Computed properties of Li4SrPb3N4 (I-42m)

Li4SrPb3N4 was derived from LiSrN (P42/mmc) by replacing 75% of the Sr by Pb in an ordered pattern.

Our DFT code relaxed the cell in PBE, with our DFT code's soft PAW datasets, plane waves to 420 eV, Gaussian smearing of 0.1 eV. A copy was also relaxed with the machine-learned potential PET-OMat-S.

Computing times, on virtual CPUs of a shared Intel Xeon (Granite Rapids) server
Method | k-points | One run
PBE (our DFT code) | 6×6×6 | 24 s on 1 CPU
revTPSS (VASP) | 6×6×6 | not given
PET-OMat-S | n/a | under 1 s on 1 CPU
One run is the wall time to compute the 12-atom cell from scratch, at fixed geometry with those k-points, plus any analysis of its bands, orbitals and charges, which differs between methods.

A machine-learned potential finds that this structure, once disturbed, distorts and gains at least 115 meV per atom. The density of states is a broadened average over interpolated bands, and can be 20% or more from the value at the Fermi level itself.

Property | Method and value
Formation energy (eV/atom) | PBE gives 0.043, PET-OMat-S gives −0.025
Volume per atom (Å³) | PBE gives 17.61, PET-OMat-S gives 17.57
Density of states within 0.4 eV of E_F (states/eV per atom) | PBE gives 0.25

It has no band gap in PBE, and the states at the Fermi level are mainly N p and Pb p. Local-orbital vdW-DF-C09 in the program SIESTA disagrees on the formation energy, giving −0.213 eV/atom.

At 0 K, PBE finds it unstable, with imaginary vibration at the zone centre (down to 237i cm⁻¹). In PBE it is unstable against its elements.

{"space_group": "I-42m (No. 121)", "abc_angstrom": [5.492, 5.492, 14.012], "angles": [90, 90, 90], "sites": [["Li", "8h", 0, 0.5, 0.1315], ["N", "8i", 0.2462, 0.2462, 0.3777], ["Pb", "4e", 0, 0, 0.2482], ["Pb", "2a", 0, 0, 0], ["Sr", "2b", 0, 0, 0.5]]}